Hexagonal VW2N3 from first principles

VW2N3 was built from TaW2N3 (P-6m2; itself made from WN by substitution) by replacing Ta by V.

How was it computed?
GPAW relaxed the cell in PBEsol, with GPAW's PBE PAW data sets, plane waves to 850 eV, Gaussian smearing of 0.1 eV. A copy was also relaxed with the machine-learned potential MACE-MPA-0.

Computing times, on virtual CPUs of a shared server
Method | k-points | One run
PBEsol (GPAW) | 16×16×5 | 2.6 min on 2 CPUs
MACE-MPA-0 | n/a | under 1 s on 1 CPU
One run is the wall time to compute the 6-atom cell from scratch, at fixed geometry with those k-points, plus any analysis of its bands, orbitals and charges, which differs between methods.

The density of states is a broadened average over interpolated bands, and can be 20% or more from the value at the Fermi level itself. In a related crystal, the density of states at E_F still moved on a denser k-mesh.

Where are the atoms?
The crystal is hexagonal (P-6m2). Its primitive cell in POSCAR format:
VW2N3
1.0
2.8193 0 0
-1.4097 2.4416 0
0 0 8.3366
N V W
3 1 2
Direct
0.6667 0.3333 0.8401
0.6667 0.3333 0.1599
0.6667 0.3333 0.5
0 0 0
0 0 0.3274
0 0 0.6726

What does the calculation predict?
Property | Method and value
Formation energy (eV/atom) | PBEsol gives −0.683, MACE-MPA-0 gives −0.512
Volume per atom (Å³) | PBEsol gives 9.56, MACE-MPA-0 gives 9.50
Bulk modulus (GPa) | MACE-MPA-0 gives 391
Density of states at E_F (states/eV per atom) | PBEsol gives 0.49

It has no band gap in PBEsol, and the states at the Fermi level are mainly W d and V d.

What is known of its stability?
At 0 K, MACE-MPA-0 finds no imaginary vibration in a supercell of 24 atoms.